Relaxed structures: SO3

Shear strain was applied to SO3 between [001] and [010]. The strain is the decrease of the right angle between them, in hundredths of a radian. Only the atoms relaxed in the strained cells.

SO3 (P21/c), relaxed in BEEF-vdW (VASP):
{"group": "P2_1/c", "cell": {"a": 6.242, "b": 4.161, "c": 9.304, "beta": 109.37}, "sites": [["O", "4e", 0.0035, 0.7222, 0.1695], ["O", "4e", 0.2789, 0.688, 0.933], ["O", "4e", 0.2916, 0.1294, 0.2052], ["S", "4e", 0.1768, 0.5288, 0.7927]]}

SO3 (P21/c), relaxed in optB88-vdW (SIESTA):
{"group": "P2_1/c", "cell": {"a": 6.02, "b": 4.027, "c": 8.705, "beta": 110.09}, "sites": [["O", "4e", 0.0018, 0.7196, 0.1538], ["O", "4e", 0.2993, 0.7168, 0.9454], ["O", "4e", 0.3068, 0.1533, 0.2045], ["S", "4e", 0.1889, 0.5311, 0.7966]]}

SO3 (P21/c), +1.5% shear strain between [001] and [010], relaxed in r2SCAN+D3(BJ) (our DFT code):
{"group": "P-1", "cell": {"a": 4.046, "b": 6.095, "c": 8.95, "alpha": 109.86, "beta": 90.66, "gamma": 90.29}, "sites": [["O", "2i", 0.1464, 0.0917, 0.7944], ["O", "2i", 0.199, 0.1521, 0.4382], ["O", "2i", 0.2224, 0.6647, 0.6666], ["O", "2i", 0.2723, 0.1613, 0.1657], ["O", "2i", 0.3083, 0.6554, 0.9391], ["O", "2i", 0.3601, 0.5881, 0.293], ["S", "2i", 0.0258, 0.1134, 0.2941], ["S", "2i", 0.4744, 0.6168, 0.7951]]}

SO3 (P21/c), +1.5% shear strain between [001] and [010], relaxed in rVV10 (our DFT code):
{"group": "P-1", "cell": {"a": 4.119, "b": 6.096, "c": 8.942, "alpha": 70.37, "beta": 89.14, "gamma": 89.71}, "sites": [["O", "2i", 0.1423, 0.6982, 0.2034], ["O", "2i", 0.2033, 0.2915, 0.5603], ["O", "2i", 0.2185, 0.0013, 0.3372], ["O", "2i", 0.2761, 0.0042, 0.8381], ["O", "2i", 0.304, 0.2885, 0.0595], ["O", "2i", 0.364, 0.7008, 0.7048], ["S", "2i", 0.0299, 0.1846, 0.7059], ["S", "2i", 0.4703, 0.1819, 0.2049]]}

SO3 (P21/c), +1.5% shear strain between [001] and [010], relaxed in HSE06+D3(BJ) (our DFT code):
{"group": "P-1", "cell": {"a": 4.057, "b": 6.139, "c": 9.079, "alpha": 70.57, "beta": 89.14, "gamma": 89.71}, "sites": [["O", "2i", 0.1409, 0.7065, 0.2045], ["O", "2i", 0.1939, 0.2814, 0.5657], ["O", "2i", 0.2222, 0.0016, 0.3294], ["O", "2i", 0.2725, 0.0051, 0.8302], ["O", "2i", 0.3137, 0.2779, 0.065], ["O", "2i", 0.3657, 0.7099, 0.7055], ["S", "2i", 0.0259, 0.1776, 0.7076], ["S", "2i", 0.4743, 0.1742, 0.2067]]}

SO3 (P21/c), +3% shear strain between [001] and [010], relaxed in r2SCAN+D3(BJ) (our DFT code):
{"group": "P-1", "cell": {"a": 4.046, "b": 6.095, "c": 8.95, "alpha": 109.86, "beta": 91.32, "gamma": 90.58}, "sites": [["O", "2i", 0.1502, 0.0934, 0.795], ["O", "2i", 0.2021, 0.1506, 0.438], ["O", "2i", 0.2204, 0.6662, 0.6669], ["O", "2i", 0.269, 0.1597, 0.1653], ["O", "2i", 0.3125, 0.6572, 0.9394], ["O", "2i", 0.3627, 0.5864, 0.2923], ["S", "2i", 0.0253, 0.1119, 0.2937], ["S", "2i", 0.4751, 0.6184, 0.7956]]}

SO3 (P21/c), +3% shear strain between [001] and [010], relaxed in rVV10 (our DFT code):
{"group": "P-1", "cell": {"a": 4.119, "b": 6.096, "c": 8.943, "alpha": 70.37, "beta": 88.28, "gamma": 89.42}, "sites": [["O", "2i", 0.1469, 0.6968, 0.203], ["O", "2i", 0.2054, 0.2926, 0.5604], ["O", "2i", 0.2175, 0, 0.3369], ["O", "2i", 0.2717, 0.0056, 0.8384], ["O", "2i", 0.3089, 0.2868, 0.0591], ["O", "2i", 0.3657, 0.7018, 0.7056], ["S", "2i", 0.0285, 0.1858, 0.7062], ["S", "2i", 0.4719, 0.1806, 0.2044]]}

SO3 (P21/c), +3% shear strain between [001] and [010], relaxed in HSE06+D3(BJ) (our DFT code):
{"group": "P-1", "cell": {"a": 4.057, "b": 6.139, "c": 9.08, "alpha": 70.57, "beta": 88.28, "gamma": 89.42}, "sites": [["O", "2i", 0.1466, 0.7046, 0.2046], ["O", "2i", 0.1953, 0.2824, 0.5655], ["O", "2i", 0.2223, 0.0003, 0.3293], ["O", "2i", 0.2674, 0.0069, 0.8303], ["O", "2i", 0.3198, 0.2758, 0.0646], ["O", "2i", 0.3665, 0.711, 0.7063], ["S", "2i", 0.0236, 0.179, 0.7075], ["S", "2i", 0.4769, 0.1727, 0.2063]]}

SO3 (P21/c), +4.5% shear strain between [001] and [010], relaxed in r2SCAN+D3(BJ) (our DFT code):
{"group": "P-1", "cell": {"a": 4.047, "b": 6.095, "c": 8.951, "alpha": 109.85, "beta": 91.98, "gamma": 90.87}, "sites": [["O", "2i", 0.1529, 0.0952, 0.7959], ["O", "2i", 0.2063, 0.1486, 0.4375], ["O", "2i", 0.2171, 0.6679, 0.6673], ["O", "2i", 0.267, 0.1581, 0.1648], ["O", "2i", 0.3154, 0.6586, 0.9397], ["O", "2i", 0.3664, 0.5846, 0.2919], ["S", "2i", 0.0261, 0.1102, 0.2931], ["S", "2i", 0.4746, 0.62, 0.796]]}

SO3 (P21/c), +4.5% shear strain between [001] and [010], relaxed in rVV10 (our DFT code):
{"group": "P-1", "cell": {"a": 4.119, "b": 6.096, "c": 8.944, "alpha": 70.37, "beta": 87.42, "gamma": 89.13}, "sites": [["O", "2i", 0.1506, 0.6956, 0.2024], ["O", "2i", 0.2087, 0.294, 0.5607], ["O", "2i", 0.2153, 0.9986, 0.3367], ["O", "2i", 0.2685, 0.0069, 0.8388], ["O", "2i", 0.3129, 0.2853, 0.0588], ["O", "2i", 0.3684, 0.703, 0.7062], ["S", "2i", 0.0282, 0.1871, 0.7066], ["S", "2i", 0.4725, 0.1793, 0.204]]}

SO3 (P21/c), +4.5% shear strain between [001] and [010], relaxed in BEEF-vdW (VASP):
{"group": "P-1", "cell": {"a": 4.161, "b": 6.244, "c": 9.301, "alpha": 70.67, "beta": 87.42, "gamma": 89.13}, "sites": [["O", "2i", 0.1395, 0.7051, 0.2026], ["O", "2i", 0.1992, 0.2843, 0.5684], ["O", "2i", 0.2144, 0.9984, 0.3299], ["O", "2i", 0.27, 0.0075, 0.8316], ["O", "2i", 0.3228, 0.2746, 0.0667], ["O", "2i", 0.3804, 0.7133, 0.7058], ["S", "2i", 0.0291, 0.181, 0.7089], ["S", "2i", 0.4714, 0.1723, 0.2067]]}

SO3 (P21/c), +4.5% shear strain between [001] and [010], relaxed in r2SCAN+rVV10 (our DFT code):
{"group": "P-1", "cell": {"a": 4.031, "b": 6.059, "c": 8.854, "alpha": 70.03, "beta": 87.42, "gamma": 89.13}, "sites": [["O", "2i", 0.1558, 0.6997, 0.2036], ["O", "2i", 0.2079, 0.2906, 0.5609], ["O", "2i", 0.2178, 0.9996, 0.3344], ["O", "2i", 0.2663, 0.006, 0.8369], ["O", "2i", 0.3132, 0.2837, 0.0587], ["O", "2i", 0.3633, 0.7049, 0.7079], ["S", "2i", 0.0254, 0.1836, 0.7066], ["S", "2i", 0.4752, 0.1779, 0.2035]]}

SO3 (P21/c), +4.5% shear strain between [001] and [010], relaxed in HSE06+D3(BJ) (our DFT code):
{"group": "P-1", "cell": {"a": 4.058, "b": 6.139, "c": 9.081, "alpha": 70.56, "beta": 87.42, "gamma": 89.13}, "sites": [["O", "2i", 0.1487, 0.7035, 0.2035], ["O", "2i", 0.2004, 0.2844, 0.5662], ["O", "2i", 0.2182, 0.9985, 0.3289], ["O", "2i", 0.2662, 0.0082, 0.8309], ["O", "2i", 0.3222, 0.2746, 0.0644], ["O", "2i", 0.3712, 0.7128, 0.7065], ["S", "2i", 0.0251, 0.1805, 0.7082], ["S", "2i", 0.4757, 0.1712, 0.206]]}

SO3 (P21/c), +4.5% shear strain between [001] and [010], relaxed in optB88-vdW (SIESTA):
{"group": "P-1", "cell": {"a": 4.029, "b": 6.017, "c": 8.711, "alpha": 69.89, "beta": 87.42, "gamma": 89.13}, "sites": [["O", "2i", 0.1608, 0.6904, 0.2016], ["O", "2i", 0.2094, 0.998, 0.345], ["O", "2i", 0.2282, 0.3038, 0.5557], ["O", "2i", 0.2738, 0.0054, 0.8475], ["O", "2i", 0.2916, 0.2959, 0.0536], ["O", "2i", 0.3573, 0.6962, 0.707], ["S", "2i", 0.0332, 0.1923, 0.7053], ["S", "2i", 0.4673, 0.1858, 0.2019]]}
